Relaxed structures: Bi2SbGaTe6

Biaxial strain was applied to Bi2SbGaTe6 in the (100) plane. Positive strain is tensile. Indices refer to the conventional cell of the ordered crystal (Cm). The atoms and the rest of the lattice relaxed, so that the only stress is the imposed one.

Bi2SbGaTe6 (Cm), +0.5% biaxial strain in the (100) plane, relaxed in rev-vdW-DF2 (VASP):
{"group": "Cm", "cell": {"a": 20.376, "b": 4.308, "c": 7.526, "beta": 98.39}, "sites": [["Bi", "2a", 0.0937, 0, 0.6998], ["Bi", "2a", 0.4069, 0, 0.8008], ["Ga", "2a", 0.1119, 0.5, 0.1807], ["Sb", "2a", 0.396, 0.5, 0.3014], ["Te", "2a", 0.0085, 0, 0.0312], ["Te", "2a", 0.1728, 0, 0.3798], ["Te", "2a", 0.1846, 0.5, 0.9032], ["Te", "2a", 0.3138, 0, 0.1067], ["Te", "2a", 0.3146, 0.5, 0.601], ["Te", "2a", 0.4971, 0, 0.4955]]}

Bi2SbGaTe6 (Cm), +1% biaxial strain in the (100) plane, relaxed in rev-vdW-DF2 (VASP):
{"group": "Cm", "cell": {"a": 20.251, "b": 4.329, "c": 7.564, "beta": 98.48}, "sites": [["Bi", "2a", 0.0941, 0, 0.7002], ["Bi", "2a", 0.4064, 0, 0.7999], ["Ga", "2a", 0.112, 0.5, 0.181], ["Sb", "2a", 0.3962, 0.5, 0.3013], ["Te", "2a", 0.0081, 0, 0.03], ["Te", "2a", 0.1729, 0, 0.3798], ["Te", "2a", 0.185, 0.5, 0.9043], ["Te", "2a", 0.314, 0, 0.1072], ["Te", "2a", 0.3141, 0.5, 0.5998], ["Te", "2a", 0.4973, 0, 0.4966]]}
